Crystal record: ScCo6As4 (P-6m2)

The starting structure is that of ScRh6P4 (P-6), with Rh replaced by Co, and P replaced by As.

Method
VASP relaxed the atoms and the lattice in PBE, with PBE PAW potentials (Sc_sv, Co, As), a 520 eV cutoff, Gaussian smearing of 0.1 eV and 5×5×8 k-points along the computed cell's own vectors. The spins are collinear and spin–orbit coupling is left out, so no moment has an orbital part. An atom's moment is the part within a sphere round it, so the atoms' moments needn't add up to the cell's. In a test, a search of spin orders like the one below ended with antiparallel spins for three in four known antiferromagnets, and with parallel ones for seven in eight ferromagnets.

Computing times, on virtual CPUs of a shared server
Method | k-points | Work | Runs | Total CPU time
PBE (VASP) | 5×5×8 | 1 cell of 11 atoms, relaxed | 6 | 4.2 h
A total includes any relaxation, mostly from another method's geometry, and further runs for band edges, spin states, other properties or references, whose cells and meshes can differ.

The PBE formation energy is against the pure elements, each relaxed by the same method, and has no fitted corrections. In a test on known compounds, such values lay typically 0.05 eV per atom from measured enthalpies, and over 0.18 in one case of ten. It doesn't show whether the crystal is stable against other compounds.

Structure
The crystal is hexagonal, P-6m2 (No. 187), with a = 6.791 Å, c = 3.590 Å. These and the sites are of the conventional cell, and the computed one has 11 atoms.

Element | Site | Position | Spin moment in PBE (μB)
Sc | 1a | 0, 0, 0 | 0.03
Co | 3j | 0.0710, 0.5355, 0 | 0.29
Co | 3k | 0.4018, 0.2009, 1/2 | 0.20
As | 1e | 2/3, 1/3, 0 | −0.01
As | 3k | 0.1864, 0.3728, 1/2 | −0.01

Results
Net spin moment of the 11-atom cell: PBE gives 1.42 μB
Formation energy: PBE gives −0.436 eV/atom
Volume: PBE gives 13.03 Å³ per atom

In PBE the state given has parallel spins, and no gap or one of under 0.1 eV. Its spins started with sizes of 2.5 μB on Co. The crystal was first relaxed from a start with parallel spins, and two other patterns of signs were then tried at that geometry. The first state is the one given. The nearest other had antiparallel spins that cancel, and lay within 1 meV per atom of Co of it, above or below. So small a difference leaves the true order open. The relaxation kept the symmetry of the atoms and their starting spins. Any distortions of under 0.02 Å were then averaged out. The crystal started in the space group P-6 and ended in P-6m2.